Relaxed structures: InGaAlSb3

In InGaAlSb3, one Sb atom in 18 (next to 1 Al, 1 Ga and 2 In) was replaced by Si, Ge or Se. All runs used one cell of 36 atoms, in which the atoms and the lattice relaxed.

Si substituting for Sb (next to 1 Al, 1 Ga and 2 In) in InGaAlSb3 (Cm), 1 in 18, relaxed in r2SCAN:
36
Lattice="-3.1397 -6.6124 6.6222 3.1397 -6.6124 -6.6222 12.5576 0 0.0071" pbc="T T T"
Ga 9.537 -6.612 -6.462
In 12.442 -8.632 -4.418
Sb 4.566 -6.612 -4.419
Si 10.815 -6.612 -4.411
In 12.442 -4.592 -4.418
Al 9.504 -6.612 -2.333
Al 3.137 -11.014 -2.171
Al 9.419 -11.028 -2.181
Al 3.115 -6.612 -2.17
Al 3.137 -2.211 -2.171
Al 9.419 -2.197 -2.181
Sb 1.597 -8.819 -2.144
Sb 7.935 -8.797 -2.113
Sb 1.597 -4.406 -2.144
Sb 7.935 -4.428 -2.113
Sb 4.819 -11.044 -0.089
Sb 11.034 -11.022 -0.051
Sb 4.785 -6.612 -0.082
Sb 11.053 -6.612 -0.129
Sb 4.819 -2.18 -0.089
Sb 11.034 -2.203 -0.051
Ga 6.293 -8.816 -0.019
Ga 12.552 -8.818 -0.021
Ga 6.293 -4.408 -0.019
Ga 12.552 -4.407 -0.021
In 3.172 -11.016 2.201
Sb 1.425 -8.816 2.2
Sb 7.728 -8.843 2.204
In 3.167 -6.612 2.235
In 9.442 -6.612 2.185
Sb 1.425 -4.409 2.2
Sb 7.728 -4.382 2.204
In 3.172 -2.209 2.201
Sb -1.512 -6.612 4.509
Sb 4.758 -6.612 4.565
Ga 9.4 -6.612 6.603

Si substituting for Sb (next to 1 Al, 1 Ga and 2 In) in InGaAlSb3 (Cm), 1 in 18, relaxed in PBEsol:
36
Lattice="-3.1243 -6.5841 6.5916 3.1243 -6.5841 -6.5916 12.5019 0 0.0099" pbc="T T T"
Ga 9.492 -6.584 -6.429
In 12.387 -8.596 -4.396
Sb 4.547 -6.584 -4.399
Si 10.772 -6.584 -4.39
In 12.387 -4.573 -4.396
Al 9.461 -6.584 -2.321
Al 3.123 -10.967 -2.16
Al 9.375 -10.98 -2.169
Al 3.099 -6.584 -2.159
Al 3.123 -2.202 -2.16
Al 9.375 -2.188 -2.169
Sb 1.584 -8.782 -2.139
Sb 7.896 -8.758 -2.101
Sb 1.584 -4.386 -2.139
Sb 7.896 -4.411 -2.101
Sb 4.8 -11 -0.086
Sb 4.763 -6.584 -0.078
Sb 11.002 -6.584 -0.125
Sb 4.8 -2.169 -0.086
Sb 10.984 -10.973 -0.045
Ga 6.263 -8.779 -0.015
Ga 12.495 -8.779 -0.018
Ga 6.263 -4.389 -0.015
Ga 12.495 -4.389 -0.018
Sb 10.984 -2.195 -0.045
In 3.16 -10.97 2.191
Sb 1.423 -8.778 2.189
Sb 7.701 -8.806 2.195
In 3.154 -6.584 2.225
In 9.401 -6.584 2.178
Sb 1.423 -4.39 2.189
Sb 7.701 -4.362 2.195
In 3.16 -2.199 2.191
Sb -1.507 -6.584 4.487
Sb 4.732 -6.584 4.546
Ga 9.357 -6.584 6.576

Ge substituting for Sb (next to 1 Al, 1 Ga and 2 In) in InGaAlSb3 (Cm), 1 in 18, relaxed in r2SCAN:
36
Lattice="-3.142 -6.6171 6.6282 3.142 -6.6171 -6.6282 12.5678 0 0.0075" pbc="T T T"
Ga 9.529 -6.617 -6.494
In 12.47 -8.655 -4.423
Sb 4.57 -6.617 -4.423
Ge 10.812 -6.617 -4.405
In 12.47 -4.579 -4.423
Al 9.496 -6.617 -2.306
Al 3.14 -11.022 -2.175
Al 9.427 -11.034 -2.182
Al 3.122 -6.617 -2.173
Al 3.14 -2.212 -2.175
Al 9.427 -2.2 -2.182
Sb 1.604 -8.824 -2.143
Sb 7.935 -8.807 -2.111
Sb 1.604 -4.41 -2.143
Sb 7.935 -4.427 -2.111
Sb 4.816 -11.05 -0.09
Sb 11.05 -11.029 -0.057
Sb 4.79 -6.617 -0.083
Sb 11.064 -6.617 -0.12
Sb 4.816 -2.185 -0.09
Sb 11.05 -2.205 -0.057
Ga 6.294 -8.825 -0.017
Ga 12.566 -8.823 -0.021
Ga 6.294 -4.409 -0.017
Ga 12.566 -4.411 -0.021
In 3.172 -11.026 2.204
Sb 1.428 -8.822 2.202
Sb 7.732 -8.848 2.205
In 3.168 -6.617 2.231
In 9.447 -6.617 2.192
Sb 1.428 -4.412 2.202
Sb 7.732 -4.386 2.205
In 3.172 -2.209 2.204
Sb -1.512 -6.617 4.513
Sb 4.764 -6.617 4.56
Ga 9.412 -6.617 6.609

Ge substituting for Sb (next to 1 Al, 1 Ga and 2 In) in InGaAlSb3 (Cm), 1 in 18, relaxed in PBEsol:
36
Lattice="-3.1267 -6.5894 6.5981 3.1267 -6.5894 -6.5981 12.5132 0 0.0106" pbc="T T T"
Ga 9.484 -6.589 -6.463
In 12.418 -8.619 -4.402
Sb 4.552 -6.589 -4.405
Ge 10.767 -6.589 -4.384
In 12.418 -4.56 -4.402
Al 9.452 -6.589 -2.29
Al 3.125 -10.975 -2.165
Al 9.385 -10.988 -2.171
Al 3.107 -6.589 -2.163
Al 3.125 -2.204 -2.165
Al 9.385 -2.191 -2.171
Sb 1.593 -8.788 -2.138
Sb 7.896 -8.77 -2.099
Sb 1.593 -4.391 -2.138
Sb 7.896 -4.409 -2.099
Sb 4.797 -11.006 -0.087
Sb 11.002 -10.981 -0.051
Sb 4.769 -6.589 -0.08
Sb 11.015 -6.589 -0.113
Sb 4.797 -2.173 -0.087
Sb 11.002 -2.197 -0.051
Ga 6.264 -8.789 -0.012
Ga 12.51 -8.786 -0.018
Ga 6.264 -4.39 -0.012
Ga 12.51 -4.393 -0.018
In 3.16 -10.98 2.195
Sb 1.426 -8.786 2.191
Sb 7.705 -8.813 2.196
In 3.156 -6.589 2.221
In 9.407 -6.589 2.186
Sb 1.426 -4.393 2.191
Sb 7.705 -4.366 2.196
In 3.16 -2.199 2.195
Sb -1.507 -6.589 4.492
Sb 4.74 -6.589 4.54
Ga 9.37 -6.589 6.583

Se substituting for Sb (next to 1 Al, 1 Ga and 2 In) in InGaAlSb3 (Cm), 1 in 18, relaxed in r2SCAN:
36
Lattice="-3.1417 -6.6827 6.6314 3.1417 -6.6827 -6.6314 12.6007 0 0.0236" pbc="T T T"
In 12.587 -8.898 -4.378
Sb 4.586 -6.683 -4.424
Se 10.856 -6.683 -4.397
In 12.587 -4.468 -4.378
Al 9.502 -6.683 -2.269
Al 3.137 -11.144 -2.174
Al 9.439 -11.138 -2.162
Al 3.151 -6.683 -2.167
Al 3.137 -2.222 -2.174
Al 9.439 -2.227 -2.162
Sb 1.634 -8.901 -2.086
Sb 7.972 -8.892 -2.141
Sb 1.634 -4.464 -2.086
Sb 7.972 -4.473 -2.141
Sb 11.089 -11.162 -0.064
Sb 4.818 -11.109 -0.075
Sb 4.806 -6.683 -0.065
Sb 11.11 -6.683 -0.129
Sb 4.818 -2.256 -0.075
Sb 11.089 -2.203 -0.064
Ga 6.322 -8.884 -0.036
Ga 12.575 -8.917 0.023
Ga 6.322 -4.481 -0.036
Ga 12.575 -4.449 0.023
Ga 6.265 0 0.012
In 3.145 -11.127 2.21
Sb 1.432 -8.906 2.218
Sb 7.73 -8.919 2.218
In 3.151 -6.683 2.247
In 9.466 -6.683 2.19
Sb 1.432 -4.46 2.218
Sb 7.73 -4.446 2.218
In 3.145 -2.238 2.21
Sb -1.511 -6.683 4.502
Sb 4.804 -6.683 4.574
Ga 9.461 -6.683 6.63

Se substituting for Sb (next to 1 Al, 1 Ga and 2 In) in InGaAlSb3 (Cm), 1 in 18, relaxed in PBEsol:
36
Lattice="-3.1277 -6.648 6.6105 3.1277 -6.648 -6.6105 12.5451 0 0.0238" pbc="T T T"
In 12.531 -8.856 -4.37
Sb 4.563 -6.648 -4.406
Se 10.821 -6.648 -4.394
In 12.531 -4.44 -4.37
Al 9.466 -6.648 -2.267
Al 3.125 -11.086 -2.166
Al 9.397 -11.076 -2.155
Al 3.13 -6.648 -2.155
Al 3.125 -2.21 -2.166
Al 9.397 -2.22 -2.155
Sb 1.612 -8.857 -2.077
Sb 7.933 -8.843 -2.139
Sb 7.933 -4.453 -2.139
Sb 1.612 -4.439 -2.077
Sb 4.8 -11.054 -0.072
Sb 11.041 -11.105 -0.063
Sb 4.778 -6.648 -0.057
Sb 11.061 -6.648 -0.127
Sb 4.8 -2.242 -0.072
Sb 11.041 -2.191 -0.063
Ga 12.516 -8.872 0.033
Ga 6.295 -8.835 -0.039
Ga 6.295 -4.461 -0.039
Ga 12.516 -4.424 0.033
In 3.133 -11.073 2.202
Sb 1.43 -8.861 2.213
Sb 7.693 -8.869 2.21
In 3.137 -6.648 2.247
In 9.428 -6.648 2.181
Sb 1.43 -4.435 2.213
Sb 7.693 -4.427 2.21
In 3.133 -2.223 2.202
Sb -1.507 -6.648 4.486
Sb 4.787 -6.648 4.554
Ga 3.122 -6.648 6.619
Ga 9.422 -6.648 6.612
